Computed properties of Sr2Pd3Ag4 (Fmmm)

The starting structure is a calculated one from the Alexandria database (agm005621367).

How was it computed?
Our DFT code relaxed the cell in PBEsol, with our DFT code's soft PAW datasets, plane waves to 420 eV, Gaussian smearing of 0.1 eV. That geometry also served for the hybrid HSE12 (our DFT code). A copy was also relaxed with the hybrid HSE06 (our DFT code) and the machine-learned potential MACE-MPA-0.

Computing times, on virtual CPUs of a shared AMD EPYC server
Method | k-points | One run
PBEsol (our DFT code) | 7×7×7 | 56 s on 1 CPU
r2SCAN (VASP) | 7×7×7 | not given
MS-B86bl (VASP) | 7×7×7 | not given
HSE12 (our DFT code) | 7×7×7 | 73 s on 12 CPUs
HSE06 (our DFT code) | 7×7×7 | 45 s on 12 CPUs
MACE-MPA-0 | n/a | under 1 s on 1 CPU
One run is the wall time to compute the 9-atom cell from scratch, at fixed geometry with those k-points, plus any analysis of its bands, orbitals and charges, which differs between methods.

A machine-learned potential finds that this structure, once disturbed, distorts and gains at least 22 meV per atom. HSE06 tends to make a metal's bands too wide and its moments too large, so a GGA is often nearer to measurement. HSE12 tends to make a metal's bands too wide and its moments too large, so a GGA is often nearer to measurement. HSE12 is a refit of the screened hybrid HSE06, with more exact exchange. The density of states is a broadened average over interpolated bands, and can be 20% or more from the value at the Fermi level itself.

What does the calculation predict?
Formation energy (eV/atom): PBEsol gives −0.353, HSE06 gives −0.427, MACE-MPA-0 gives −0.385
Volume per atom (Å³): PBEsol gives 19.70, HSE06 gives 20.83, MACE-MPA-0 gives 21.22
Density of states at E_F (states/eV per atom): PBEsol gives 0.32, HSE06 gives 0.23, HSE12 gives 0.21
Highest phonon at Γ (cm⁻¹): PBEsol gives 230, MACE-MPA-0 gives 199

It has no band gap in PBEsol. It has none in HSE12 or HSE06 either.

What is known of its stability?
At 0 K, PBEsol finds no imaginary vibration at the zone centre, though MACE-MPA-0 finds it unstable against strain.

Where are the atoms?
data_Sr2Pd3Ag4
_symmetry_space_group_name_H-M 'Fmmm'
_symmetry_Int_Tables_number 69
_cell_length_a 5.4
_cell_length_b 9.497
_cell_length_c 13.826
_cell_angle_alpha 90
_cell_angle_beta 90
_cell_angle_gamma 90
loop_
_atom_site_label
_atom_site_fract_x
_atom_site_fract_y
_atom_site_fract_z
Sr1 0 0 0.3753
Pd1 0 0 0
Pd2 0.25 0.25 0
Ag1 0 0.1684 0.1683